Computed properties of MgZrRuGa (F-43m)

The starting structure is that of Sc2RuGa (Fm-3m), with Sc replaced by equal parts of Mg and Zr in one ordered arrangement.

We optimised the atoms and lattice with plane-wave PBEsol in VASP, keeping the symmetry. For comparison we relaxed it with the machine-learned potential PET-OMAD-S.

Computing times, on virtual CPUs of a shared server
Method | k-points | One run
PBEsol (VASP) | 10×10×10 | 46 s on 1 CPU
PET-OMAD-S | n/a | under 1 s on 1 CPU
One run is the wall time to compute the 4-atom cell from scratch, at fixed geometry with those k-points, plus any analysis of its bands, orbitals and charges, which differs between methods.

The density of states is a broadened average over interpolated bands, and can be 20% or more from the value at the Fermi level itself. The Fermi velocity is from interpolated bands, which at times puts it 10 to 20% too low.

The crystal is cubic, F-43m (No. 216), with a = 6.428 Å. Its sites are Mg 4c (1/4, 1/4, 1/4); Ga 4b (0, 0, 1/2); Zr 4d (1/4, 1/4, 3/4); Ru 4a (0, 0, 0).

Property | Method and value
Formation energy (eV/atom) | PBEsol gives −0.316, PET-OMAD-S gives −0.333
Volume per atom (Å³) | PBEsol gives 16.60, PET-OMAD-S gives 16.55
Bulk modulus (GPa) | PBEsol gives 132, PET-OMAD-S gives 125
Density of states at E_F (states/eV per atom) | PBEsol gives 0.61
Shear modulus (GPa) | PBEsol gives 41, PET-OMAD-S gives 35
Debye temperature from elasticity (K) | PBEsol gives 316, PET-OMAD-S gives 292
Highest phonon at Γ (cm⁻¹) | PBEsol gives 283, PET-OMAD-S gives 278
Mean Fermi velocity (10⁵ m/s) | PBEsol gives 4.4

It has no band gap in PBEsol, and the states at the Fermi level are mainly Ru d and Zr d.

At 0 K, PBEsol finds no imaginary vibration at the zone centre.